Relaxed structures: V2CS2

One point defect at a time was put into V2CS2: C vacancy; S-on-C antisite. The perfect cell has 35 atoms. Its lattice was held, and the atoms relaxed.

V2CS2 (P-3m1), relaxed in rVV10 (our DFT code):
{"group": "P-3m1", "cell": {"a": 3.088, "c": 8.438}, "sites": [["C", "1a", 0, 0, 0], ["S", "2d", "1/3", "2/3", 0.6825], ["V", "2d", "1/3", "2/3", 0.1297]]}

V2CS2 (P-3m1), relaxed in LDA (CP2K):
{"group": "P-3m1", "cell": {"a": 3.003, "c": 8.149}, "sites": [["C", "1a", 0, 0, 0], ["S", "2d", "1/3", "2/3", 0.6767], ["V", "2d", "1/3", "2/3", 0.1319]]}

A neutral C vacancy in V2CS2 (P-3m1), 35-atom cell, relaxed in r2SCAN+D3(BJ) (our DFT code):
{"group": "P-3", "cell": {"a": 8.055, "c": 8.328}, "sites": [["C", "6g", 0.1424, 0.4267, 0.0007], ["S", "2d", "1/3", "2/3", 0.3164], ["S", "6g", 0.0468, 0.8113, 0.316], ["S", "6g", 0.095, 0.6181, 0.6817], ["V", "2d", "1/3", "2/3", 0.8722], ["V", "6g", 0.0472, 0.7974, 0.8615], ["V", "6g", 0.0949, 0.6214, 0.1311]]}

A neutral C vacancy in V2CS2 (P-3m1), 35-atom cell, relaxed in rVV10 (our DFT code):
{"group": "P-3", "cell": {"a": 8.171, "c": 8.438}, "sites": [["C", "6g", 0.1423, 0.4268, 0.0006], ["S", "2d", "1/3", "2/3", 0.3165], ["S", "6g", 0.0471, 0.8115, 0.3159], ["S", "6g", 0.095, 0.618, 0.6815], ["V", "2d", "1/3", "2/3", 0.8725], ["V", "6g", 0.0479, 0.7973, 0.8621], ["V", "6g", 0.0951, 0.6214, 0.1303]]}

A neutral C vacancy in V2CS2 (P-3m1), 35-atom cell, relaxed in LDA (CP2K):
{"group": "P-3", "cell": {"a": 7.944, "c": 8.149}, "sites": [["C", "6g", 0.1424, 0.4273, 0.0009], ["S", "2d", "1/3", "2/3", 0.3221], ["S", "6g", 0.0472, 0.8113, 0.3224], ["S", "6g", 0.0949, 0.6188, 0.6765], ["V", "2d", "1/3", "2/3", 0.8697], ["V", "6g", 0.0481, 0.7999, 0.861], ["V", "6g", 0.0945, 0.6216, 0.1325]]}

A neutral S-on-C antisite in V2CS2 (P-3m1), 35-atom cell, relaxed in r2SCAN+D3(BJ) (our DFT code):
{"group": "P-3", "cell": {"a": 8.055, "c": 8.328}, "sites": [["C", "6g", 0.1444, 0.4329, 0.0002], ["S", "1a", 0, 0, 0], ["S", "2d", "1/3", "2/3", 0.3193], ["S", "6g", 0.0479, 0.8094, 0.3171], ["S", "6g", 0.0955, 0.6146, 0.6752], ["V", "2d", "1/3", "2/3", 0.8713], ["V", "6g", 0.0513, 0.7865, 0.8618], ["V", "6g", 0.0964, 0.6185, 0.1323]]}

A neutral S-on-C antisite in V2CS2 (P-3m1), 35-atom cell, relaxed in rVV10 (our DFT code):
{"group": "P-3", "cell": {"a": 8.171, "c": 8.438}, "sites": [["C", "6g", 0.1444, 0.433, 0.0001], ["S", "1a", 0, 0, 0], ["S", "2d", "1/3", "2/3", 0.3195], ["S", "6g", 0.0481, 0.8095, 0.3172], ["S", "6g", 0.0955, 0.6146, 0.6748], ["V", "2d", "1/3", "2/3", 0.8719], ["V", "6g", 0.0517, 0.7857, 0.8619], ["V", "6g", 0.0967, 0.6183, 0.1317]]}

A neutral S-on-C antisite in V2CS2 (P-3m1), 35-atom cell, relaxed in LDA (CP2K):
{"group": "P-3", "cell": {"a": 7.944, "c": 8.149}, "sites": [["C", "6g", 0.1443, 0.4331, 0.0003], ["S", "1a", 0, 0, 0], ["S", "2d", "1/3", "2/3", 0.3254], ["S", "6g", 0.0481, 0.8101, 0.3234], ["S", "6g", 0.0956, 0.6146, 0.6692], ["V", "2d", "1/3", "2/3", 0.8687], ["V", "6g", 0.0525, 0.789, 0.8611], ["V", "6g", 0.0964, 0.6182, 0.1337]]}
